Relaxed structures: GaAl2B3N6

A uniaxial stress strained GaAl2B3N6 along [100]. Positive strain is tensile. Indices refer to the conventional cell of the ordered crystal (Cm). The atoms and the rest of the lattice relaxed, so that the only stress is the imposed one.

GaAl2B3N6 (Cm), -3% uniaxial strain along [100], relaxed in PBEsol (VASP):
{"group": "Cm", "cell": {"a": 10.255, "b": 2.842, "c": 6.878, "beta": 104.78}, "sites": [["Al", "2a", 0.1112, 0, 0.2113], ["Al", "2a", 0.3963, 0, 0.2736], ["B", "2a", 0.0521, 0, 0.6327], ["B", "2a", 0.2117, 0.5, 0.9269], ["B", "2a", 0.4459, 0, 0.8836], ["Ga", "2a", 0.2752, 0.5, 0.5679], ["N", "2a", 0.0005, 0, 0.387], ["N", "2a", 0.0898, 0.5, 0.0377], ["N", "2a", 0.1371, 0.5, 0.7007], ["N", "2a", 0.265, 0, 0.3967], ["N", "2a", 0.3123, 0, 0.9838], ["N", "2a", 0.443, 0.5, 0.7581]]}

GaAl2B3N6 (Cm), -1.5% uniaxial strain along [100], relaxed in PBEsol (VASP):
{"group": "Cm", "cell": {"a": 10.414, "b": 2.835, "c": 6.855, "beta": 104.93}, "sites": [["Al", "2a", 0.1109, 0, 0.2128], ["Al", "2a", 0.3951, 0, 0.274], ["B", "2a", 0.0521, 0, 0.6317], ["B", "2a", 0.2117, 0.5, 0.927], ["B", "2a", 0.4473, 0, 0.8834], ["Ga", "2a", 0.2755, 0.5, 0.5701], ["N", "2a", 0.0901, 0.5, 0.0377], ["N", "2a", 0.1371, 0.5, 0.7001], ["N", "2a", 0.2646, 0, 0.3963], ["N", "2a", 0.3122, 0, 0.9834], ["N", "2a", 0.4434, 0.5, 0.7573], ["N", "2a", 0.5, 0.5, 0.3864]]}

GaAl2B3N6 (Cm), +1.5% uniaxial strain along [100], relaxed in PBEsol (VASP):
{"group": "Cm", "cell": {"a": 10.731, "b": 2.821, "c": 6.814, "beta": 105.37}, "sites": [["Al", "2a", 0.1103, 0, 0.2158], ["Al", "2a", 0.3925, 0, 0.2744], ["B", "2a", 0.0524, 0, 0.6292], ["B", "2a", 0.2119, 0.5, 0.9271], ["B", "2a", 0.4517, 0, 0.8824], ["Ga", "2a", 0.2762, 0.5, 0.5748], ["N", "2a", 0.0906, 0.5, 0.038], ["N", "2a", 0.1369, 0.5, 0.6985], ["N", "2a", 0.2639, 0, 0.3962], ["N", "2a", 0.3101, 0, 0.9829], ["N", "2a", 0.4448, 0.5, 0.7559], ["N", "2a", 0.4987, 0.5, 0.3848]]}

GaAl2B3N6 (Cm), +3% uniaxial strain along [100], relaxed in PBEsol (VASP):
{"group": "Cm", "cell": {"a": 10.889, "b": 2.812, "c": 6.802, "beta": 105.76}, "sites": [["Al", "2a", 0.11, 0, 0.2176], ["Al", "2a", 0.3906, 0, 0.2742], ["B", "2a", 0.0529, 0, 0.627], ["B", "2a", 0.2119, 0.5, 0.9276], ["B", "2a", 0.4566, 0, 0.8806], ["Ga", "2a", 0.2767, 0.5, 0.578], ["N", "2a", 0.0906, 0.5, 0.0385], ["N", "2a", 0.1367, 0.5, 0.6975], ["N", "2a", 0.2636, 0, 0.3971], ["N", "2a", 0.3066, 0, 0.9835], ["N", "2a", 0.446, 0.5, 0.7551], ["N", "2a", 0.4978, 0.5, 0.3833]]}

GaAl2B3N6 (Cm), +3% uniaxial strain along [100], other dimensions held, relaxed in PBEsol (VASP):
{"group": "Cm", "cell": {"a": 10.889, "b": 2.828, "c": 6.848, "beta": 105.55}, "sites": [["Al", "2a", 0.1101, 0, 0.2169], ["Al", "2a", 0.3911, 0, 0.2747], ["B", "2a", 0.0529, 0, 0.6275], ["B", "2a", 0.2118, 0.5, 0.9272], ["B", "2a", 0.4557, 0, 0.881], ["Ga", "2a", 0.2767, 0.5, 0.5767], ["N", "2a", 0.0902, 0.5, 0.0384], ["N", "2a", 0.1371, 0.5, 0.6979], ["N", "2a", 0.2634, 0, 0.3969], ["N", "2a", 0.3072, 0, 0.9839], ["N", "2a", 0.4458, 0.5, 0.7551], ["N", "2a", 0.498, 0.5, 0.3839]]}
